Crystal record: MnNi2Al4 (R-3m)

This crystal was modelled from MnCo2Al4 (R-3m) by replacing Co by Ni.

Method
Structure relaxed by PBEsol in the program VASP. Relaxed separately: the machine-learned potential PET-OMat-S.

Computing times, on virtual CPUs of a shared Intel Xeon server
Method | k-points | One run
PBEsol (VASP) | 11×11×11 | not given
PET-OMat-S | n/a | under 1 s on 1 CPU
PBEsol+DMFT (w2dynamics) | 10×10×10 | 14 min on 8 CPUs
One run is the wall time to compute the 7-atom cell from scratch, at fixed geometry with those k-points, plus any analysis of its bands, orbitals and charges, which differs between methods. DMFT's k-points and times are for primitive cells, which can have fewer atoms, and one run covers its bands and all the iterations of its loop.

The formation energy's elemental references include antiferromagnetic fcc Mn. The anisotropy is the energy with the spins across an axis, as a mean over such directions, less that with them along it. Here that axis is the crystal's main axis of symmetry. It is the spin-orbit part alone, with no dipolar or shape energy, for a perfectly ordered crystal at 0 K, from the magnetic force theorem on a finer k-mesh than the one listed (in the first method, 18×18×18). In tests on 17 metals, PBEsol gave the measured sign for 16, but came within a factor of two for only 10. Bulk MnNi2Al4 was computed with parallel spins. At its relaxed geometry under PBEsol, one antiparallel start ends about 55 meV per magnetic atom higher, and no other order was tried.

Structure
data_MnNi2Al4
_symmetry_space_group_name_H-M 'R-3m'
_symmetry_Int_Tables_number 166
_cell_length_a 4.043
_cell_length_b 4.043
_cell_length_c 19.512
_cell_angle_alpha 90
_cell_angle_beta 90
_cell_angle_gamma 120
loop_
_atom_site_label
_atom_site_fract_x
_atom_site_fract_y
_atom_site_fract_z
Al1 0 0 0.129
Al2 0 0 0.3824
Mn1 0 0 0
Ni1 0 0 0.2543

Properties
Method | Formation energy (eV/atom) | Spin moment per atom (μB) | Volume per atom (Å³) | Magnetocrystalline anisotropy (positive for an easy axis), in meV/atom
PBEsol | −0.501 | 0.26 | 13.15 | −0.023
PET-OMat-S | −0.504 | n/a | 13.51 | n/a

It has no band gap in PBEsol, and the states at the Fermi level are mainly Mn d and Ni d. Dynamical mean-field theory (PBEsol+DMFT in w2dynamics; U = 6 eV and J = 0.76 eV on Mn d; U = 8.5 eV and J = 0.93 eV on Ni d) describes the paramagnet at 600 K. Such results depend on U and J. The paramagnet is a metal whose quasiparticles are damped, so its mass enhancement is rough. It has a mass enhancement of 3.0 and unscreened d moments of up to 1.8 μB.

Stability
At 0 K, PET-OMat-S finds no imaginary vibration in a supercell of 56 atoms.